Tetragonal TiRuCuGa from first principles

TiRuCuGa was built from TiRuCuAl (P4mm; itself made from RuAl by substitution) by replacing Al by Ga.

How was it computed?
Structure relaxed by PBEsol in the program VASP. Relaxed separately: the machine-learned potential MACE-MPA-0.

Computing times, on virtual CPUs of a shared server
Method | k-points | One run
PBEsol (VASP) | 13×13×7 | 63 s on 1 CPU
r2SCAN+rVV10 (VASP) | 13×13×7 | 11 min on 1 CPU
MACE-MPA-0 | n/a | under 1 s on 1 CPU
One run is the wall time to compute the 4-atom cell from scratch, at fixed geometry with those k-points, plus any analysis of its bands, orbitals and charges, which differs between methods.

The plasma energy is the unscreened one, from the bands' slopes on the Fermi surface, which was sampled on a fine grid of its own, and not on the k-mesh. It is not the plasmon's energy, which is shifted by transitions between bands. Among metals that have been measured, Drude fits to optical data mostly come within 10% of such values for simple and noble metals. They are up to about 40% lower for transition metals and their compounds, and lower still for strongly correlated ones. The mean over directions is a root mean square, and can be far from the value in any one direction: here the values in the basal plane and along c differ by a factor of up to 1.9. The product ρλ of resistivity and mean free path follows from the Fermi surface alone, which was sampled on a fine grid of its own, and not on the k-mesh. It assumes one mean free path λ for all electrons, and gives neither ρ nor λ by itself. The smaller it is, the less resistivity a thin film's or wire's surfaces add. As a guide to real films it is rough: among metals that have been measured, fits to resistivity against thickness match it for some, and are larger for most, at times tenfold. The mean over directions is a harmonic one, and can be far from the value in any one direction: here the values in the basal plane and along c differ by a factor of up to 2.8.

Where are the atoms?
{"space_group": "P4mm (No. 99)", "abc_angstrom": [3.103, 3.103, 5.704], "angles": [90, 90, 90], "sites": [["Ga", "1a", 0, 0, 0.9867], ["Ti", "1a", 0, 0, 0.488], ["Cu", "1b", 0.5, 0.5, 0.7605], ["Ru", "1b", 0.5, 0.5, 0.2648]]}

What does the calculation predict?
Method | Formation energy (eV/atom) | Volume per atom (Å³) | Drude plasma energy (mean over directions), in eV | Resistivity times mean free path, ρλ (mean over directions), in 10⁻¹⁶ Ω m²
PBEsol | −0.350 | 13.73 | 2.61 | 16.0
MACE-MPA-0 | −0.387 | 14.16 | n/a | n/a

It has no band gap in PBEsol, and the states at the Fermi level are mainly Ti d and Ru d. Local-orbital PBE in the program CP2K has no result, as it failed a test of convergence.

What is known of its stability?
At 0 K, PBEsol finds no imaginary vibration at the zone centre.